Relaxed structures: Co5Pt3Pd2

The amount of Fe in Co5Pt3Pd2 was varied, by putting it in place of one Co atom (next to 4 Co and 8 Pt) in cells of 50, 20 and 10 atoms. In each cell the atoms and the lattice relaxed.

Fe substituting for Co (next to 4 Co and 8 Pt) in Co5Pt3Pd2 (P4/mmm), 4% Fe, spin-polarized, relaxed in PBEsol:
{"group": "P4", "cell": {"a": 5.924, "c": 18.353}, "sites": [["Co", "1a", 0, 0, 0.1005], ["Co", "1a", 0, 0, 0.3005], ["Co", "1a", 0, 0, 0.4999], ["Co", "1a", 0, 0, 0.6993], ["Co", "4d", 0.1992, 0.5988, 0.8998], ["Co", "4d", 0.1999, 0.5999, 0.3006], ["Co", "4d", 0.1999, 0.5999, 0.4998], ["Co", "4d", 0.2007, 0.6006, 0.1007], ["Co", "4d", 0.2009, 0.6006, 0.6992], ["Fe", "1a", 0, 0, 0.8998], ["Pd", "1b", 0.5, 0.5, 0.4007], ["Pd", "1b", 0.5, 0.5, 0.5989], ["Pd", "4d", 0.1, 0.3, 0.5991], ["Pd", "4d", 0.1, 0.2999, 0.4007], ["Pt", "1b", 0.5, 0.5, 0.0002], ["Pt", "1b", 0.5, 0.5, 0.2013], ["Pt", "1b", 0.5, 0.5, 0.799], ["Pt", "4d", 0.1, 0.3, 0.2011], ["Pt", "4d", 0.1002, 0.3005, 0.7987], ["Pt", "4d", 0.1003, 0.3005, 0.0004]]}

Fe substituting for Co (next to 4 Co and 8 Pt) in Co5Pt3Pd2 (P4/mmm), 10% Fe, spin-polarized, relaxed in PBEsol:
20
Lattice="-2.6493 2.6493 0 -2.6493 -2.6493 0 2.6493 0 18.3934" pbc="T T T"
Pt -1.325 -1.325 0.019
Pt -1.325 1.325 0.019
Co -2.649 0 1.864
Co 0 0 1.86
Pt -1.325 -1.325 3.707
Pt -1.325 1.325 3.707
Co -2.649 0 5.535
Co 0 0 5.533
Pd -1.325 -1.325 7.37
Pd -1.325 1.325 7.37
Co -2.649 0 9.191
Co 0 0 9.189
Pd -1.325 -1.325 11.012
Pd -1.325 1.325 11.012
Co 0 0 12.847
Co -2.649 0 12.851
Pt -1.325 -1.325 14.68
Pt -1.325 1.325 14.68
Co -2.649 0 16.55
Fe 0 0 16.55

Fe substituting for Co (next to 4 Co and 8 Pt) in Co5Pt3Pd2 (P4/mmm), 20% Fe, spin-polarized, relaxed in PBEsol:
10
Lattice="2.6509 0 0 0 2.6509 0 0 0 18.4371" pbc="T T T"
Pt 1.325 1.325 0.035
Co 0 0 1.88
Pt 1.325 1.325 3.725
Co 0 0 5.552
Pd 1.325 1.325 7.387
Co 0 0 9.206
Pd 1.325 1.325 11.028
Co 0 0 12.866
Pt 1.325 1.325 14.698
Fe 0 0 16.589
